Relaxed structures: VCo6Ge

Biaxial strain was applied to VCo6Ge in the (001) plane. Positive strain is tensile. Indices refer to the conventional cell of the ordered crystal (P4/mmm). The atoms and the rest of the lattice relaxed, so that the only stress is the imposed one.

VCo6Ge (P4/mmm), spin-polarized, relaxed in PBEsol:
{"group": "P4/mmm", "cell": {"a": 3.552, "c": 6.803}, "sites": [["Co", "1b", 0, 0, 0.5], ["Co", "1c", 0.5, 0.5, 0], ["Co", "4i", 0, 0.5, 0.2473], ["Ge", "1d", 0.5, 0.5, 0.5], ["V", "1a", 0, 0, 0]]}

VCo6Ge (P4/mmm), -0.5% biaxial strain in the (001) plane, spin-polarized, relaxed in PBEsol:
{"group": "P4/mmm", "cell": {"a": 3.534, "c": 6.851}, "sites": [["Co", "1b", 0, 0, 0.5], ["Co", "1c", 0.5, 0.5, 0], ["Co", "4i", 0, 0.5, 0.247], ["Ge", "1d", 0.5, 0.5, 0.5], ["V", "1a", 0, 0, 0]]}

VCo6Ge (P4/mmm), -1% biaxial strain in the (001) plane, spin-polarized, relaxed in PBEsol:
{"group": "P4/mmm", "cell": {"a": 3.517, "c": 6.898}, "sites": [["Co", "1b", 0, 0, 0.5], ["Co", "1c", 0.5, 0.5, 0], ["Co", "4i", 0, 0.5, 0.2468], ["Ge", "1d", 0.5, 0.5, 0.5], ["V", "1a", 0, 0, 0]]}

VCo6Ge (P4/mmm), -1.5% biaxial strain in the (001) plane, spin-polarized, relaxed in PBEsol:
{"group": "P4/mmm", "cell": {"a": 3.499, "c": 6.945}, "sites": [["Co", "1b", 0, 0, 0.5], ["Co", "1c", 0.5, 0.5, 0], ["Co", "4i", 0, 0.5, 0.2465], ["Ge", "1d", 0.5, 0.5, 0.5], ["V", "1a", 0, 0, 0]]}

VCo6Ge (P4/mmm), -1.5% biaxial strain in the (001) plane, other dimensions held, spin-polarized, relaxed in PBEsol:
{"group": "P4/mmm", "cell": {"a": 3.499, "c": 6.803}, "sites": [["Co", "1b", 0, 0, 0.5], ["Co", "1c", 0.5, 0.5, 0], ["Co", "4i", 0, 0.5, 0.2472], ["Ge", "1d", 0.5, 0.5, 0.5], ["V", "1a", 0, 0, 0]]}
